Relaxed structures: Pt4S3Se5

Shear strain was applied to Pt4S3Se5 between [0001] and [1-100]. The strain is the decrease of the right angle between them, in hundredths of a radian. Only the atoms relaxed in the strained cells.

Pt4S3Se5 (P3m1), relaxed in optB88-vdW (CP2K):
{"group": "P3m1", "cell": {"a": 3.713, "c": 20.903}, "sites": [["Pt", "1c", "2/3", "1/3", 0.2486], ["Pt", "1c", "2/3", "1/3", 0.512], ["Pt", "1c", "2/3", "1/3", 0.7567], ["Pt", "1c", "2/3", "1/3", 0.9851], ["S", "1a", 0, 0, 0.5697], ["S", "1a", 0, 0, 0.8142], ["S", "1b", "1/3", "2/3", 0.9275], ["Se", "1a", 0, 0, 0.0496], ["Se", "1a", 0, 0, 0.3139], ["Se", "1b", "1/3", "2/3", 0.1832], ["Se", "1b", "1/3", "2/3", 0.4474], ["Se", "1b", "1/3", "2/3", 0.6923]]}

Pt4S3Se5 (P3m1), +1.5% shear strain between [0001] and [1-100], relaxed in rev-vdW-DF2 (VASP):
{"group": "Cm", "cell": {"a": 6.422, "b": 3.708, "c": 19.799, "beta": 90.86}, "sites": [["Pt", "2a", 0.3319, 0, 0.5105], ["Pt", "2a", 0.3332, 0, 0.7554], ["Pt", "2a", 0.3335, 0, 0.2488], ["Pt", "2a", 0.3348, 0, 0.9875], ["S", "2a", 0.0009, 0, 0.5704], ["S", "2a", 0.0022, 0, 0.815], ["S", "2a", 0.1658, 0.5, 0.9277], ["Se", "2a", 0.0028, 0, 0.3163], ["Se", "2a", 0.004, 0, 0.0537], ["Se", "2a", 0.1627, 0.5, 0.4441], ["Se", "2a", 0.1639, 0.5, 0.6893], ["Se", "2a", 0.1643, 0.5, 0.1813]]}

Pt4S3Se5 (P3m1), +1.5% shear strain between [0001] and [1-100], relaxed in optB88-vdW (CP2K):
{"group": "Cm", "cell": {"a": 6.432, "b": 3.714, "c": 20.897, "beta": 90.86}, "sites": [["Pt", "2a", 0.3317, 0, 0.512], ["Pt", "2a", 0.333, 0, 0.7566], ["Pt", "2a", 0.3333, 0, 0.2486], ["Pt", "2a", 0.3355, 0, 0.985], ["S", "2a", 0.0008, 0, 0.5697], ["S", "2a", 0.0021, 0, 0.8141], ["S", "2a", 0.1663, 0.5, 0.9274], ["Se", "2a", 0.0028, 0, 0.314], ["Se", "2a", 0.005, 0, 0.0496], ["Se", "2a", 0.1622, 0.5, 0.4474], ["Se", "2a", 0.1635, 0.5, 0.6922], ["Se", "2a", 0.1638, 0.5, 0.1833]]}

Pt4S3Se5 (P3m1), +3% shear strain between [0001] and [1-100], relaxed in rev-vdW-DF2 (VASP):
{"group": "Cm", "cell": {"a": 6.422, "b": 3.708, "c": 19.8, "beta": 91.72}, "sites": [["Pt", "2a", 0.33, 0, 0.5107], ["Pt", "2a", 0.3328, 0, 0.7554], ["Pt", "2a", 0.3339, 0, 0.2487], ["Pt", "2a", 0.3368, 0, 0.9873], ["S", "2a", 0.0013, 0, 0.5706], ["S", "2a", 0.0043, 0, 0.815], ["S", "2a", 0.1654, 0.5, 0.9276], ["Se", "2a", 0.0058, 0, 0.3162], ["Se", "2a", 0.0087, 0, 0.0535], ["Se", "2a", 0.1582, 0.5, 0.4443], ["Se", "2a", 0.1609, 0.5, 0.6893], ["Se", "2a", 0.162, 0.5, 0.1813]]}

Pt4S3Se5 (P3m1), +3% shear strain between [0001] and [1-100], relaxed in optB88-vdW (CP2K):
{"group": "Cm", "cell": {"a": 6.433, "b": 3.714, "c": 20.899, "beta": 91.72}, "sites": [["Pt", "2a", 0.3285, 0, 0.5123], ["Pt", "2a", 0.3329, 0, 0.7566], ["Pt", "2a", 0.3336, 0, 0.2486], ["Pt", "2a", 0.3385, 0, 0.9848], ["S", "2a", 0.0002, 0, 0.5699], ["S", "2a", 0.0045, 0, 0.8141], ["S", "2a", 0.1669, 0.5, 0.9272], ["Se", "2a", 0.006, 0, 0.314], ["Se", "2a", 0.011, 0, 0.0494], ["Se", "2a", 0.1561, 0.5, 0.4476], ["Se", "2a", 0.1605, 0.5, 0.6922], ["Se", "2a", 0.1612, 0.5, 0.1833]]}

Pt4S3Se5 (P3m1), +4.5% shear strain between [0001] and [1-100], relaxed in rev-vdW-DF2 (VASP):
{"group": "Cm", "cell": {"a": 6.423, "b": 3.708, "c": 19.803, "beta": 92.58}, "sites": [["Pt", "2a", 0.3267, 0, 0.5112], ["Pt", "2a", 0.3323, 0, 0.7555], ["Pt", "2a", 0.3346, 0, 0.2486], ["Pt", "2a", 0.34, 0, 0.987], ["S", "2a", 0.0004, 0, 0.571], ["S", "2a", 0.0062, 0, 0.815], ["S", "2a", 0.1661, 0.5, 0.9272], ["Se", "2a", 0.0092, 0, 0.316], ["Se", "2a", 0.0145, 0, 0.0532], ["Se", "2a", 0.1522, 0.5, 0.4447], ["Se", "2a", 0.1577, 0.5, 0.6894], ["Se", "2a", 0.1601, 0.5, 0.1812]]}

Pt4S3Se5 (P3m1), +4.5% shear strain between [0001] and [1-100], relaxed in optB88-vdW (CP2K):
{"group": "Cm", "cell": {"a": 6.434, "b": 3.714, "c": 20.901, "beta": 92.58}, "sites": [["Pt", "2a", 0.3229, 0, 0.513], ["Pt", "2a", 0.332, 0, 0.7566], ["Pt", "2a", 0.3326, 0, 0.2486], ["Pt", "2a", 0.3462, 0, 0.9841], ["S", "2a", 0.0064, 0, 0.814], ["S", "2a", 0.1717, 0.5, 0.9266], ["S", "2a", 0.4973, 0.5, 0.5706], ["Se", "2a", 0.008, 0, 0.314], ["Se", "2a", 0.0213, 0, 0.0487], ["Se", "2a", 0.1476, 0.5, 0.4483], ["Se", "2a", 0.1568, 0.5, 0.6922], ["Se", "2a", 0.1572, 0.5, 0.1833]]}
